Relaxed structures: CaLaNi2Si4

Biaxial strain was applied to CaLaNi2Si4 in the (100) plane. Positive strain is tensile. Indices refer to the conventional cell of the ordered crystal (Amm2). The atoms and the rest of the lattice relaxed, so that the only stress is the imposed one.

CaLaNi2Si4 (Amm2), +1% biaxial strain in the (100) plane, relaxed in r2SCAN:
{"group": "Amm2", "cell": {"a": 3.984, "b": 4.199, "c": 16.853}, "sites": [["Ca", "2a", 0, 0, 0.9994], ["La", "2b", 0.5, 0, 0.2158], ["Ni", "2a", 0, 0, 0.7861], ["Ni", "2b", 0.5, 0, 0.4264], ["Si", "2a", 0, 0, 0.3586], ["Si", "2a", 0, 0, 0.6455], ["Si", "2b", 0.5, 0, 0.5634], ["Si", "2b", 0.5, 0, 0.8589]]}

CaLaNi2Si4 (Amm2), +1% biaxial strain in the (100) plane, relaxed in PBEsol:
{"group": "Amm2", "cell": {"a": 3.971, "b": 4.15, "c": 16.697}, "sites": [["Ca", "2a", 0, 0, 0.9996], ["La", "2b", 0.5, 0, 0.2152], ["Ni", "2a", 0, 0, 0.7859], ["Ni", "2b", 0.5, 0, 0.4267], ["Si", "2a", 0, 0, 0.358], ["Si", "2a", 0, 0, 0.6462], ["Si", "2b", 0.5, 0, 0.5637], ["Si", "2b", 0.5, 0, 0.8588]]}

CaLaNi2Si4 (Amm2), +1% biaxial strain in the (100) plane, relaxed in HSE06:
{"group": "Amm2", "cell": {"a": 3.98, "b": 4.193, "c": 16.805}, "sites": [["Ca", "2a", 0, 0, 0.9993], ["La", "2b", 0.5, 0, 0.2161], ["Ni", "2a", 0, 0, 0.7869], ["Ni", "2b", 0.5, 0, 0.4256], ["Si", "2a", 0, 0, 0.3579], ["Si", "2a", 0, 0, 0.6456], ["Si", "2b", 0.5, 0, 0.5637], ["Si", "2b", 0.5, 0, 0.8587]]}

CaLaNi2Si4 (Amm2), +2% biaxial strain in the (100) plane, relaxed in r2SCAN:
{"group": "Amm2", "cell": {"a": 3.961, "b": 4.241, "c": 17.02}, "sites": [["Ca", "2a", 0, 0, 0.9993], ["La", "2b", 0.5, 0, 0.2161], ["Ni", "2a", 0, 0, 0.7859], ["Ni", "2b", 0.5, 0, 0.4265], ["Si", "2a", 0, 0, 0.3583], ["Si", "2a", 0, 0, 0.6456], ["Si", "2b", 0.5, 0, 0.5634], ["Si", "2b", 0.5, 0, 0.859]]}

CaLaNi2Si4 (Amm2), +2% biaxial strain in the (100) plane, relaxed in PBEsol:
{"group": "Amm2", "cell": {"a": 3.945, "b": 4.192, "c": 16.862}, "sites": [["Ca", "2a", 0, 0, 0.9995], ["La", "2b", 0.5, 0, 0.2156], ["Ni", "2a", 0, 0, 0.7856], ["Ni", "2b", 0.5, 0, 0.4268], ["Si", "2a", 0, 0, 0.3576], ["Si", "2a", 0, 0, 0.6463], ["Si", "2b", 0.5, 0, 0.5635], ["Si", "2b", 0.5, 0, 0.859]]}

CaLaNi2Si4 (Amm2), +2% biaxial strain in the (100) plane, relaxed in HSE06:
{"group": "Amm2", "cell": {"a": 3.955, "b": 4.234, "c": 16.971}, "sites": [["Ca", "2a", 0, 0, 0.9993], ["La", "2b", 0.5, 0, 0.2162], ["Ni", "2a", 0, 0, 0.7868], ["Ni", "2b", 0.5, 0, 0.4257], ["Si", "2a", 0, 0, 0.3574], ["Si", "2a", 0, 0, 0.6457], ["Si", "2b", 0.5, 0, 0.5639], ["Si", "2b", 0.5, 0, 0.8589]]}

CaLaNi2Si4 (Amm2), +3% biaxial strain in the (100) plane, relaxed in r2SCAN:
{"group": "Amm2", "cell": {"a": 3.936, "b": 4.282, "c": 17.187}, "sites": [["Ca", "2a", 0, 0, 0.9992], ["La", "2b", 0.5, 0, 0.2163], ["Ni", "2a", 0, 0, 0.7857], ["Ni", "2b", 0.5, 0, 0.4266], ["Si", "2a", 0, 0, 0.358], ["Si", "2a", 0, 0, 0.6456], ["Si", "2b", 0.5, 0, 0.5634], ["Si", "2b", 0.5, 0, 0.8591]]}

CaLaNi2Si4 (Amm2), +3% biaxial strain in the (100) plane, relaxed in PBEsol:
{"group": "Amm2", "cell": {"a": 3.918, "b": 4.233, "c": 17.027}, "sites": [["Ca", "2a", 0, 0, 0.9995], ["La", "2b", 0.5, 0, 0.2159], ["Ni", "2a", 0, 0, 0.7853], ["Ni", "2b", 0.5, 0, 0.4269], ["Si", "2a", 0, 0, 0.3572], ["Si", "2a", 0, 0, 0.6464], ["Si", "2b", 0.5, 0, 0.5635], ["Si", "2b", 0.5, 0, 0.8592]]}

CaLaNi2Si4 (Amm2), +3% biaxial strain in the (100) plane, relaxed in HSE06:
{"group": "Amm2", "cell": {"a": 3.929, "b": 4.276, "c": 17.138}, "sites": [["Ca", "2a", 0, 0, 0.9993], ["La", "2b", 0.5, 0, 0.2164], ["Ni", "2a", 0, 0, 0.7866], ["Ni", "2b", 0.5, 0, 0.4258], ["Si", "2a", 0, 0, 0.3571], ["Si", "2a", 0, 0, 0.6458], ["Si", "2b", 0.5, 0, 0.5639], ["Si", "2b", 0.5, 0, 0.859]]}

CaLaNi2Si4 (Amm2), +3% biaxial strain in the (100) plane, other dimensions held, relaxed in r2SCAN:
{"group": "Amm2", "cell": {"a": 4.009, "b": 4.282, "c": 17.187}, "sites": [["Ca", "2a", 0, 0, 0.9988], ["La", "2b", 0.5, 0, 0.2167], ["Ni", "2a", 0, 0, 0.7864], ["Ni", "2b", 0.5, 0, 0.4258], ["Si", "2a", 0, 0, 0.3584], ["Si", "2a", 0, 0, 0.6459], ["Si", "2b", 0.5, 0, 0.5634], ["Si", "2b", 0.5, 0, 0.8585]]}

CaLaNi2Si4 (Amm2), +3% biaxial strain in the (100) plane, other dimensions held, relaxed in PBEsol:
{"group": "Amm2", "cell": {"a": 3.998, "b": 4.233, "c": 17.027}, "sites": [["Ca", "2a", 0, 0, 0.999], ["La", "2b", 0.5, 0, 0.2163], ["Ni", "2a", 0, 0, 0.7861], ["Ni", "2b", 0.5, 0, 0.4261], ["Si", "2a", 0, 0, 0.3577], ["Si", "2a", 0, 0, 0.6467], ["Si", "2b", 0.5, 0, 0.5635], ["Si", "2b", 0.5, 0, 0.8585]]}

CaLaNi2Si4 (Amm2), +3% biaxial strain in the (100) plane, other dimensions held, relaxed in HSE06:
{"group": "Amm2", "cell": {"a": 4.003, "b": 4.276, "c": 17.138}, "sites": [["Ca", "2a", 0, 0, 0.9989], ["La", "2b", 0.5, 0, 0.2169], ["Ni", "2a", 0, 0, 0.7875], ["Ni", "2b", 0.5, 0, 0.4249], ["Si", "2a", 0, 0, 0.3575], ["Si", "2a", 0, 0, 0.646], ["Si", "2b", 0.5, 0, 0.564], ["Si", "2b", 0.5, 0, 0.8584]]}
